Relaxed structures: GaAl7N7As

In GaAl7N7As, one Al atom in 14 (site 1 of 7) was replaced by Sc or In. All runs used one cell of 32 atoms, in which the atoms and the lattice relaxed.

GaAl7N7As (Pm), relaxed in BEEF-vdW (VASP):
{"group": "Pm", "cell": {"a": 5.221, "b": 3.238, "c": 11.357, "beta": 90.37}, "sites": [["Al", "1a", 0.0192, 0, 0.882], ["Al", "1a", 0.4055, 0, 0.0843], ["Al", "1a", 0.5092, 0, 0.5845], ["Al", "1b", 0.0101, 0.5, 0.6594], ["Al", "1b", 0.0174, 0.5, 0.2], ["Al", "1b", 0.509, 0.5, 0.3398], ["Al", "1b", 0.5113, 0.5, 0.8266], ["As", "1a", 0.8628, 0, 0.0748], ["Ga", "1a", 0.0124, 0, 0.4275], ["N", "1a", 0.3818, 0, 0.903], ["N", "1a", 0.398, 0, 0.421], ["N", "1a", 0.8839, 0, 0.5891], ["N", "1b", 0.3723, 0.5, 0.1813], ["N", "1b", 0.3856, 0.5, 0.6623], ["N", "1b", 0.8767, 0.5, 0.3494], ["N", "1b", 0.8849, 0.5, 0.8151]]}

GaAl7N7As (Pm), relaxed in HSE06 (VASP):
{"group": "Pm", "cell": {"a": 5.159, "b": 3.211, "c": 11.24, "beta": 90.39}, "sites": [["Al", "1a", 0.0187, 0, 0.8821], ["Al", "1a", 0.4068, 0, 0.0842], ["Al", "1a", 0.509, 0, 0.5844], ["Al", "1b", 0.0097, 0.5, 0.6591], ["Al", "1b", 0.0163, 0.5, 0.2], ["Al", "1b", 0.5087, 0.5, 0.3398], ["Al", "1b", 0.5113, 0.5, 0.8269], ["As", "1a", 0.8639, 0, 0.0751], ["Ga", "1a", 0.0117, 0, 0.4273], ["N", "1a", 0.3821, 0, 0.9032], ["N", "1a", 0.3958, 0, 0.4209], ["N", "1a", 0.8845, 0, 0.5883], ["N", "1b", 0.3724, 0.5, 0.1812], ["N", "1b", 0.3859, 0.5, 0.6623], ["N", "1b", 0.8779, 0.5, 0.3503], ["N", "1b", 0.8852, 0.5, 0.815]]}

Sc substituting for Al (site 1 of 7) in GaAl7N7As (Pm), 1 in 14, relaxed in r2SCAN (VASP):
32
Lattice="5.2065 -3.241 0.0312 -5.2065 -3.241 -0.0312 -0.0681 3.241 -11.2964" pbc="T T T"
N -3.312 -0.105 -10.327
N 1.894 0.105 -10.296
Al 0.05 -3.259 -9.988
Al 0.05 0.018 -9.988
Al -2.602 -1.621 -9.386
Sc 2.601 -1.621 -9.364
N -0.612 -1.621 -9.213
N -0.52 1.621 -9.178
N -3.201 -1.621 -7.488
Al -0.008 -1.621 -7.414
Al 0.052 1.621 -7.416
N 1.923 -1.621 -7.337
N -0.642 -3.252 -6.635
Al -2.589 0 -6.576
N -0.642 0.011 -6.635
Al 2.618 0 -6.545
Ga 0.034 -3.243 -4.813
Ga 0.034 0.002 -4.813
N 2.032 -3.252 -4.716
N 2.032 0.011 -4.716
N -0.671 -1.621 -3.956
N -0.67 -4.862 -3.945
Al -2.587 -1.621 -3.84
Al 2.62 -1.621 -3.832
Al 0.058 -1.621 -2.262
Al 0.06 -4.862 -2.246
N -3.303 -1.621 -2.064
N 1.902 -1.621 -2.069
Al -3.104 -3.267 -1.015
Al 2.102 -3.215 -0.983
As -0.738 -3.236 -0.859
As 4.468 -3.246 -0.828

Sc substituting for Al (site 1 of 7) in GaAl7N7As (Pm), 1 in 14, relaxed in PBEsol (VASP):
32
Lattice="5.2139 -3.2355 0.0341 -5.2139 -3.2355 -0.0341 -0.0743 3.2355 -11.3273" pbc="T T T"
N -3.314 -0.097 -10.356
N 1.9 0.097 -10.322
Al 0.051 -3.251 -9.999
Al 0.051 0.016 -9.999
Al -2.604 -1.618 -9.411
Sc 2.605 -1.618 -9.384
N -0.621 -1.618 -9.232
N -0.534 1.618 -9.196
N -3.205 -1.618 -7.515
Al -0.006 -1.618 -7.431
N 1.93 -1.618 -7.37
Al 0.053 1.618 -7.431
N -0.642 -3.246 -6.649
Al -2.592 0 -6.599
N -0.642 0.01 -6.649
Al 2.621 0 -6.565
Ga 0.032 -3.237 -4.83
Ga 0.032 0.002 -4.83
N 2.025 -3.246 -4.731
N 2.025 0.011 -4.731
N -0.676 -4.853 -3.969
N -0.677 -1.618 -3.981
Al -2.595 -1.618 -3.857
Al 2.619 -1.618 -3.845
Al 0.06 -4.853 -2.269
Al 0.056 -1.618 -2.285
N -3.304 -1.618 -2.072
N 1.906 -1.618 -2.072
Al -3.128 -3.259 -1.014
Al 2.086 -3.212 -0.98
As -0.749 -3.23 -0.848
As 4.465 -3.24 -0.814

Sc substituting for Al (site 1 of 7) in GaAl7N7As (Pm), 1 in 14, relaxed in BEEF-vdW (VASP):
32
Lattice="5.2615 -3.2644 0.0303 -5.2615 -3.2644 -0.0303 -0.0662 3.2644 -11.4034" pbc="T T T"
N -3.342 -0.099 -10.421
N 1.919 0.099 -10.391
Al 0.057 -3.281 -10.079
Al 0.057 0.017 -10.079
Al -2.626 -1.632 -9.474
Sc 2.637 -1.632 -9.449
N -0.62 -1.632 -9.3
N -0.526 1.632 -9.266
N -3.235 -1.632 -7.56
Al -0.005 -1.632 -7.488
Al 0.054 1.632 -7.491
N 1.946 -1.632 -7.415
N -0.649 -3.275 -6.704
N -0.649 0.01 -6.704
Al -2.615 0 -6.64
Al 2.647 0 -6.61
Ga 0.035 -3.266 -4.86
Ga 0.035 0.002 -4.86
N 2.06 -3.275 -4.762
N 2.06 0.011 -4.762
N -0.681 -4.897 -3.975
N -0.682 -1.632 -3.986
Al -2.612 -1.632 -3.875
Al 2.649 -1.632 -3.866
Al 0.065 -4.897 -2.269
Al 0.061 -1.632 -2.284
N -3.338 -1.632 -2.083
N 1.921 -1.632 -2.087
Al -3.14 -3.289 -1.022
Al 2.121 -3.24 -0.992
As -0.751 -3.26 -0.863
As 4.51 -3.269 -0.832

Sc substituting for Al (site 1 of 7) in GaAl7N7As (Pm), 1 in 14, relaxed in HSE06 (VASP):
32
Lattice="5.2013 -3.2368 0.0313 -5.2013 -3.2368 -0.0313 -0.0682 3.2368 -11.2904" pbc="T T T"
N -3.305 -0.101 -10.321
N 1.896 0.101 -10.29
Al 0.053 -3.256 -9.98
Al 0.053 0.019 -9.98
Al -2.597 -1.618 -9.384
Sc 2.6 -1.618 -9.357
N -0.61 -1.618 -9.207
N -0.524 1.618 -9.172
N -3.196 -1.618 -7.486
Al -0.009 -1.618 -7.409
Al 0.052 1.618 -7.412
N 1.924 -1.618 -7.338
N -0.64 -3.247 -6.628
Al -2.587 0 -6.572
N -0.64 0.011 -6.628
Al 2.615 0 -6.54
Ga 0.03 -3.238 -4.809
Ga 0.03 0.002 -4.809
N 2.024 -3.248 -4.713
N 2.024 0.011 -4.713
N -0.669 -1.618 -3.958
N -0.669 -4.855 -3.947
Al -2.585 -1.618 -3.838
Al 2.616 -1.618 -3.829
Al 0.055 -1.618 -2.263
Al 0.058 -4.855 -2.248
N -3.3 -1.618 -2.062
N 1.899 -1.618 -2.066
Al -3.1 -3.262 -1.014
Al 2.102 -3.211 -0.983
As -0.738 -3.232 -0.858
As 4.463 -3.242 -0.826

In substituting for Al (site 1 of 7) in GaAl7N7As (Pm), 1 in 14, relaxed in r2SCAN (VASP):
32
Lattice="5.2297 -3.2403 0.0223 -5.2297 -3.2403 -0.0223 -0.0488 3.2403 -11.3049" pbc="T T T"
N -3.32 -0.133 -10.35
N 1.91 0.133 -10.327
Al 0.073 -3.248 -10.004
Al 0.073 0.007 -10.004
Al -2.596 -1.62 -9.386
In 2.661 -1.62 -9.367
N -0.611 -1.62 -9.22
N -0.448 1.62 -9.191
N -3.205 -1.62 -7.485
Al -0.012 -1.62 -7.418
Al 0.07 1.62 -7.413
N 1.918 -1.62 -7.3
N -0.646 -3.255 -6.639
Al -2.595 -0.002 -6.568
N -0.646 0.014 -6.639
Al 2.635 0.002 -6.545
Ga 0.038 -3.243 -4.815
Ga 0.038 0.002 -4.815
N 2.043 -3.253 -4.718
N 2.043 0.013 -4.718
N -0.671 -1.62 -3.957
N -0.671 -4.86 -3.947
Al -2.592 -1.62 -3.835
Al 2.637 -1.62 -3.838
Al 0.067 -4.86 -2.251
Al 0.068 -1.62 -2.266
N -3.316 -1.62 -2.06
N 1.913 -1.62 -2.076
Al -3.102 -3.265 -1.019
Al 2.127 -3.215 -0.997
As -0.738 -3.235 -0.866
As 4.492 -3.246 -0.844

In substituting for Al (site 1 of 7) in GaAl7N7As (Pm), 1 in 14, relaxed in PBEsol (VASP):
32
Lattice="5.2371 -3.2375 0.0241 -5.2371 -3.2375 -0.0241 -0.0525 3.2375 -11.3328" pbc="T T T"
N -3.32 -0.129 -10.377
N 1.917 0.129 -10.353
Al 0.077 -3.241 -10.015
Al 0.077 0.004 -10.015
Al -2.596 -1.619 -9.406
In 2.669 -1.619 -9.386
N -0.617 -1.619 -9.237
N -0.451 1.619 -9.208
N -3.207 -1.619 -7.508
Al -0.011 -1.619 -7.432
Al 0.073 1.619 -7.425
N 1.922 -1.619 -7.324
N -0.646 -3.252 -6.65
N -0.646 0.014 -6.65
Al -2.598 -0.002 -6.587
Al 2.639 0.002 -6.562
Ga 0.037 -3.24 -4.831
Ga 0.037 0.002 -4.831
N 2.036 -3.25 -4.731
N 2.036 0.013 -4.731
N -0.676 -4.856 -3.971
N -0.676 -1.619 -3.981
Al 2.637 -1.619 -3.851
Al -2.6 -1.619 -3.849
Al 0.066 -4.856 -2.271
Al 0.067 -1.619 -2.286
N -3.318 -1.619 -2.067
N 1.919 -1.619 -2.081
Al -3.124 -3.261 -1.019
Al 2.113 -3.214 -0.995
As -0.747 -3.232 -0.858
As 4.49 -3.243 -0.834

In substituting for Al (site 1 of 7) in GaAl7N7As (Pm), 1 in 14, relaxed in BEEF-vdW (VASP):
32
Lattice="5.2901 -3.2633 0.0221 -5.2901 -3.2633 -0.0221 -0.0484 3.2633 -11.4241" pbc="T T T"
N -3.359 -0.138 -10.466
N 1.931 0.138 -10.444
Al 0.081 -3.27 -10.106
Al 0.081 0.006 -10.106
Al -2.624 -1.632 -9.484
In 2.697 -1.632 -9.462
N -0.618 -1.632 -9.316
N -0.444 1.632 -9.287
N -3.242 -1.632 -7.565
Al -0.012 -1.632 -7.498
Al 0.073 1.632 -7.493
N 1.936 -1.632 -7.371
N -0.656 -3.278 -6.713
N -0.656 0.015 -6.713
Al -2.624 -0.002 -6.636
Al 2.666 0.002 -6.614
Ga 0.038 -3.266 -4.868
Ga 0.038 0.002 -4.868
N 2.072 -3.277 -4.768
N 2.072 0.014 -4.768
N -0.685 -4.895 -3.981
N -0.685 -1.632 -3.991
Al -2.622 -1.632 -3.875
Al 2.668 -1.632 -3.878
Al 0.074 -4.895 -2.278
Al 0.074 -1.632 -2.294
N -3.356 -1.632 -2.082
N 1.934 -1.632 -2.099
Al -3.139 -3.289 -1.031
Al 2.151 -3.238 -1.009
As -0.752 -3.258 -0.87
As 4.538 -3.269 -0.848

In substituting for Al (site 1 of 7) in GaAl7N7As (Pm), 1 in 14, relaxed in HSE06 (VASP):
32
Lattice="5.2194 -3.2394 0.0233 -5.2194 -3.2394 -0.0233 -0.0509 3.2394 -11.2897" pbc="T T T"
N -3.311 -0.128 -10.333
N 1.909 0.128 -10.31
Al 0.072 -3.247 -9.99
Al 0.072 0.008 -9.99
Al -2.59 -1.62 -9.376
In 2.655 -1.62 -9.357
N -0.61 -1.62 -9.207
N -0.453 1.62 -9.178
N -3.197 -1.62 -7.477
Al -0.013 -1.62 -7.408
Al 0.069 1.62 -7.404
N 1.918 -1.62 -7.297
N -0.642 -3.254 -6.627
Al -2.59 -0.001 -6.56
N -0.642 0.014 -6.627
Al 2.629 0.001 -6.536
Ga 0.033 -3.242 -4.807
Ga 0.033 0.002 -4.807
N 2.032 -3.252 -4.712
N 2.032 0.013 -4.712
N -0.669 -1.62 -3.957
N -0.669 -4.859 -3.947
Al -2.59 -1.62 -3.83
Al 2.63 -1.62 -3.831
Al 0.062 -1.62 -2.262
Al 0.062 -4.859 -2.246
N -3.311 -1.62 -2.057
N 1.907 -1.62 -2.072
Al -3.096 -3.264 -1.018
Al 2.124 -3.214 -0.995
As -0.737 -3.234 -0.865
As 4.483 -3.245 -0.841
